Relaxed structures: Au4Al5Ga3

One point defect at a time was put into Au4Al5Ga3: Al vacancy (site 2 of 3); Ga vacancy; Ga-on-Au antisite. The perfect cell has 24 atoms. Its lattice was held, and the atoms relaxed.

A neutral Al vacancy (site 2 of 3) in Au4Al5Ga3 (P-43m), 24-atom cell, relaxed in PBE:
{"group": "F-43m", "cell": {"a": 12.175}, "sites": [["Al", "4b", 0, 0, 0.5], ["Al", "4c", 0.25, 0.25, 0.25], ["Al", "4d", 0.25, 0.25, 0.75], ["Al", "24g", 0.002, 0.25, 0.75], ["Au", "16e", 0.1262, 0.1262, 0.6262], ["Au", "16e", 0.1292, 0.1292, 0.1292], ["Ga", "24f", 0, 0, 0.245]]}

A neutral Ga vacancy in Au4Al5Ga3 (P-43m), 24-atom cell, relaxed in PBE:
{"group": "I-4m2", "cell": {"a": 8.609, "c": 12.175}, "sites": [["Al", "2c", 0, 0.5, 0.25], ["Al", "2d", 0, 0.5, 0.75], ["Al", "4e", 0, 0, 0.2457], ["Al", "4f", 0, 0.5, 0.0012], ["Al", "8g", 0.2456, 0.2456, 0], ["Au", "8i", 0, 0.2526, 0.3771], ["Au", "8i", 0, 0.2539, 0.8758], ["Ga", "2b", 0, 0, 0.5], ["Ga", "8h", 0.2485, 0.2515, 0.25]]}

A neutral Ga-on-Au antisite in Au4Al5Ga3 (P-43m), 24-atom cell, relaxed in PBE:
{"group": "R3m", "cell": {"a": 8.609, "c": 21.088}, "sites": [["Al", "3a", 0, 0, 0.1291], ["Al", "3a", 0, 0, 0.3753], ["Al", "3a", 0, 0, 0.6242], ["Al", "3a", 0, 0, 0.8748], ["Al", "9b", 0.0009, 0.5004, 0.125], ["Al", "9b", 0.17, 0.3399, 0.9573], ["Au", "3a", 0, 0, 0.4979], ["Au", "9b", 0.0042, 0.5021, 0.0004], ["Au", "9b", 0.0053, 0.5027, 0.5005], ["Ga", "3a", 0, 0, 0.0004], ["Ga", "9b", 0.001, 0.5005, 0.375], ["Ga", "9b", 0.1679, 0.3358, 0.2079]]}
